Relaxed structures: Cu2WS4

The amount of As in a sheet of Cu2WS4 was varied, by putting it in place of one S atom in cells of 28, 14 and 7 atoms. In each cell the atoms and the in-plane lattice relaxed.

A sheet of Cu2WS4, relaxed in r2SCAN (VASP):
7
Lattice="5.4201 0 0 0 5.4201 0 0 0 15.614" pbc="T T F"
S 4.131 1.289 6.518
S 1.289 4.131 6.518
W 0 0 7.807
Cu 2.71 0 7.807
Cu 0 2.71 7.807
S 1.289 1.289 9.096
S 4.131 4.131 9.096

As substituting for S in a sheet of Cu2WS4, 6.25% As, spin-polarized, relaxed in r2SCAN (VASP):
28
Lattice="10.8602 0.0668 0 0.0668 10.8602 0 0 0 15.614" pbc="T T F"
S 9.559 1.345 6.512
As 4.047 1.417 6.473
S 1.321 4.143 6.496
S 6.805 4.205 6.519
S 4.185 6.764 6.512
S 9.602 6.788 6.539
S 1.325 9.519 6.519
S 6.734 9.656 6.557
Cu 8.137 0.08 7.821
Cu 0.027 2.703 7.769
Cu 5.54 2.755 7.766
W 0.042 5.421 7.806
Cu 2.76 5.436 7.769
W 5.482 5.477 7.794
Cu 8.192 5.5 7.831
Cu 5.45 8.187 7.821
Cu 10.891 8.198 7.831
Cu 2.775 10.784 7.766
W 10.913 10.908 7.794
W 5.418 0.046 7.913
S 1.318 1.27 9.038
S 4.193 4.146 9.038
S 9.622 4.191 9.093
S 1.34 6.702 9.093
S 6.745 6.764 9.109
S 9.627 9.645 9.109
S 6.751 1.353 9.153
S 4.177 9.573 9.153

As substituting for S in a sheet of Cu2WS4, 6.25% As, spin-polarized, relaxed in PBEsol (VASP):
28
Lattice="10.7575 0.0648 0 0.0648 10.7575 0 0 0 15.614" pbc="T T F"
S 9.451 1.34 6.509
As 3.981 1.43 6.498
S 1.331 4.08 6.501
S 6.752 4.151 6.517
S 4.136 6.718 6.509
S 9.509 6.724 6.529
S 1.325 9.417 6.517
S 6.667 9.566 6.548
Cu 8.052 0.074 7.816
Cu 0.019 2.672 7.769
Cu 5.492 2.739 7.784
W 0.048 5.363 7.803
Cu 2.739 5.392 7.769
W 5.435 5.432 7.79
Cu 8.12 5.441 7.826
Cu 5.402 8.117 7.816
Cu 10.793 8.113 7.826
Cu 2.737 10.676 7.784
W 10.801 10.799 7.79
W 5.361 0.051 7.921
S 1.306 1.264 9.041
S 4.147 4.106 9.041
S 9.52 4.135 9.091
S 1.341 6.648 9.091
S 6.702 6.719 9.097
S 9.515 9.531 9.097
S 6.704 1.35 9.157
S 4.125 9.465 9.157

As substituting for S in a sheet of Cu2WS4, 12.5% As, spin-polarized, relaxed in r2SCAN (VASP):
14
Lattice="-5.3744 5.3744 0 -5.5064 -5.5064 0 0 0 15.614" pbc="T T F"
S -4.206 -1.301 6.536
As -6.826 1.319 6.496
S -1.292 1.292 6.503
S -4.062 4.062 6.516
Cu -5.499 -2.788 7.789
Cu -8.153 -0.178 7.793
Cu -2.718 -0.007 7.789
Cu -5.328 2.646 7.793
W -5.37 5.37 7.774
W -5.443 -0.063 7.914
S -9.571 1.149 9.046
S -6.655 4.065 9.046
S -6.743 -1.405 9.153
S -4.102 1.237 9.153

As substituting for S in a sheet of Cu2WS4, 12.5% As, spin-polarized, relaxed in PBEsol (VASP):
14
Lattice="-5.3178 5.3178 0 -5.4597 -5.4597 0 0 0 15.614" pbc="T T F"
S -4.157 -1.303 6.527
As -6.78 1.32 6.512
S -1.292 1.292 6.5
S -4.004 4.004 6.521
Cu -5.444 -2.765 7.774
Cu -8.08 -0.19 7.803
Cu -2.695 -0.016 7.774
Cu -5.269 2.621 7.803
W -5.315 5.315 7.775
W -5.391 -0.069 7.917
S -9.47 1.143 9.043
S -6.603 4.01 9.043
S -6.686 -1.417 9.152
S -4.043 1.226 9.152

As substituting for S in a sheet of Cu2WS4, 25% As, spin-polarized, relaxed in r2SCAN (VASP):
7
Lattice="5.467 0.1058 0 0.1058 5.467 0 0 0 15.614" pbc="T T F"
As 4.08 1.493 6.482
S 1.368 4.205 6.534
Cu 0.105 2.726 7.781
Cu 2.847 5.468 7.781
W 0.107 5.466 7.876
S 1.361 1.296 9.097
S 4.277 4.212 9.097

As substituting for S in a sheet of Cu2WS4, 25% As, spin-polarized, relaxed in PBEsol (VASP) (doubtful):
7
Lattice="5.415 0.1314 0 0.1314 5.415 0 0 0 15.614" pbc="T T F"
As 4.02 1.526 6.511
S 1.394 4.152 6.541
Cu 0.128 2.704 7.764
Cu 2.843 5.418 7.764
W 0.133 5.414 7.891
S 1.37 1.306 9.089
S 4.241 4.176 9.089
